Relaxed structures: PtVSi

Biaxial strain was applied to PtVSi in the (0001) plane. Positive strain is tensile. Indices refer to the conventional cell of the ordered crystal (P63/mmc). The atoms and the rest of the lattice relaxed, so that the only stress is the imposed one.

PtVSi (P63/mmc), spin-polarized, relaxed in PBEsol (VASP):
{"group": "P6_3/mmc", "cell": {"a": 4.203, "c": 5.293}, "sites": [["Pt", "2c", "1/3", "2/3", 0.25], ["Si", "2d", "1/3", "2/3", 0.75], ["V", "2a", 0, 0, 0]]}

PtVSi (P63/mmc), -1.5% biaxial strain in the (0001) plane, spin-polarized, relaxed in PBEsol (VASP):
{"group": "P6_3/mmc", "cell": {"a": 4.14, "c": 5.374}, "sites": [["Pt", "2c", "1/3", "2/3", 0.25], ["Si", "2d", "1/3", "2/3", 0.75], ["V", "2a", 0, 0, 0]]}

PtVSi (P63/mmc), -0.75% biaxial strain in the (0001) plane, spin-polarized, relaxed in PBEsol (VASP):
{"group": "P6_3/mmc", "cell": {"a": 4.171, "c": 5.332}, "sites": [["Pt", "2c", "1/3", "2/3", 0.25], ["Si", "2d", "1/3", "2/3", 0.75], ["V", "2a", 0, 0, 0]]}

PtVSi (P63/mmc), +0.75% biaxial strain in the (0001) plane, spin-polarized, relaxed in PBEsol (VASP):
{"group": "P6_3/mmc", "cell": {"a": 4.234, "c": 5.257}, "sites": [["Pt", "2c", "1/3", "2/3", 0.25], ["Si", "2d", "1/3", "2/3", 0.75], ["V", "2a", 0, 0, 0]]}

PtVSi (P63/mmc), +1.5% biaxial strain in the (0001) plane, spin-polarized, relaxed in PBEsol (VASP):
{"group": "P6_3/mmc", "cell": {"a": 4.266, "c": 5.22}, "sites": [["Pt", "2c", "1/3", "2/3", 0.25], ["Si", "2d", "1/3", "2/3", 0.75], ["V", "2a", 0, 0, 0]]}

PtVSi (P63/mmc), +1.5% biaxial strain in the (0001) plane, other dimensions held, spin-polarized, relaxed in PBEsol (VASP):
{"group": "P6_3/mmc", "cell": {"a": 4.266, "c": 5.294}, "sites": [["Pt", "2c", "1/3", "2/3", 0.25], ["Si", "2d", "1/3", "2/3", 0.75], ["V", "2a", 0, 0, 0]]}
